Tetragonal EuB2C2 from first principles

The starting structure is Materials Project mp-1079886.

VASP relaxed the atoms and the lattice in PBE+U, with PBE PAW potentials (B, C, Eu), a 520 eV cutoff, Gaussian smearing of 0.1 eV, U = 6 eV on Eu f and 7×7×4 k-points along the computed cell's own vectors. The spins are collinear and spin–orbit coupling is left out, so no moment has an orbital part. An atom's moment is the part within a sphere round it, so the atoms' moments needn't add up to the cell's. In a test, a search of spin orders like the one below ended with antiparallel spins for three in four known antiferromagnets, and with parallel ones for seven in eight ferromagnets.

Computing times, on virtual CPUs of a shared server
Method | k-points | Work | Runs | Total CPU time
PBE+U (VASP) | 7×7×4 | 1 cell of 10 atoms, relaxed | 7 | 6.9 h
A total includes any relaxation, mostly from another method's geometry, and further runs for band edges, spin states, other properties or references, whose cells and meshes can differ.

The PBE+U formation energy is against the pure elements, each relaxed by the same method, and has no fitted corrections. In a test on known compounds, such values lay typically 0.05 eV per atom from measured enthalpies, and over 0.18 in one case of ten. It doesn't show whether the crystal is stable against other compounds.

The crystal is tetragonal, P42/mmc (No. 131), with a = 3.817 Å, c = 8.094 Å. These and the sites are of the conventional cell, and the computed one has 10 atoms.

Element | Site | Position | Spin moment in PBE+U (μB)
B | 4m | 0.2206, 1/2, 0 | −0.02
C | 4k | 1/2, 0.1841, 0 | −0.02
Eu | 2e | 0, 0, 1/4 | 6.67

Property | Method and value
Net spin moment of the 10-atom cell | PBE+U gives 13.83 μB
Formation energy | PBE+U gives −0.176 eV/atom
Volume | PBE+U gives 11.79 Å³ per atom

In PBE+U the state given has parallel spins, and no gap or one of under 0.1 eV. Its spins started with sizes of 7 μB on Eu. The crystal was first relaxed from a start with parallel spins, and two other patterns of signs were then tried at that geometry. The first state is the one given. The nearest other had antiparallel spins that cancel, and lay 3 meV per atom of Eu above it. So small a difference leaves the true order open. The relaxation kept the symmetry of the atoms and their starting spins. Any distortions of under 0.02 Å were then averaged out.